Relaxed structures: TiMoAl6

In strained TiMoAl6, one Ti atom in 4 was replaced by Sc, Zr or W. All runs used one cell of 32 atoms, in which the atoms and the lattice normal to the strained plane relaxed.

TiMoAl6 (P4/mmm), under -1.2% of biaxial strain in the (001) plane, relaxed in PBEsol (VASP):
{"group": "P4/mmm", "cell": {"a": 3.745, "c": 8.459}, "sites": [["Al", "1b", 0, 0, 0.5], ["Al", "1c", 0.5, 0.5, 0], ["Al", "4i", 0, 0.5, 0.2518], ["Mo", "1a", 0, 0, 0], ["Ti", "1d", 0.5, 0.5, 0.5]]}

Sc substituting for Ti in TiMoAl6 (P4/mmm), under -1.2% of biaxial strain in the (001) plane, 1 in 4, relaxed in PBEsol (VASP):
{"group": "I4/mmm", "cell": {"a": 7.489, "c": 17.046}, "sites": [["Al", "4d", 0, 0.5, 0.25], ["Al", "4e", 0, 0, 0.2516], ["Al", "8h", 0.2467, 0.2467, 0], ["Al", "16n", 0, 0.2489, 0.1249], ["Al", "16n", 0, 0.2521, 0.3745], ["Mo", "8f", 0.25, 0.25, 0.25], ["Sc", "2b", 0, 0, 0.5], ["Ti", "2a", 0, 0, 0], ["Ti", "4c", 0, 0.5, 0]]}

Zr substituting for Ti in TiMoAl6 (P4/mmm), under -1.2% of biaxial strain in the (001) plane, 1 in 4, relaxed in PBEsol (VASP):
{"group": "I4/mmm", "cell": {"a": 7.489, "c": 17.052}, "sites": [["Al", "4d", 0, 0.5, 0.25], ["Al", "4e", 0, 0, 0.2507], ["Al", "8h", 0.2454, 0.2454, 0], ["Al", "16n", 0, 0.2492, 0.1248], ["Al", "16n", 0, 0.2524, 0.3743], ["Mo", "8f", 0.25, 0.25, 0.25], ["Ti", "2a", 0, 0, 0], ["Ti", "4c", 0, 0.5, 0], ["Zr", "2b", 0, 0, 0.5]]}

W substituting for Ti in TiMoAl6 (P4/mmm), under -1.2% of biaxial strain in the (001) plane, 1 in 4, relaxed in PBEsol (VASP):
{"group": "I4/mmm", "cell": {"a": 7.489, "c": 16.836}, "sites": [["Al", "4d", 0, 0.5, 0.25], ["Al", "4e", 0, 0, 0.2482], ["Al", "8h", 0.2497, 0.2497, 0], ["Al", "16n", 0, 0.2501, 0.3752], ["Al", "16n", 0, 0.2506, 0.1237], ["Mo", "8f", 0.25, 0.25, 0.25], ["Ti", "2a", 0, 0, 0], ["Ti", "4c", 0, 0.5, 0], ["W", "2b", 0, 0, 0.5]]}
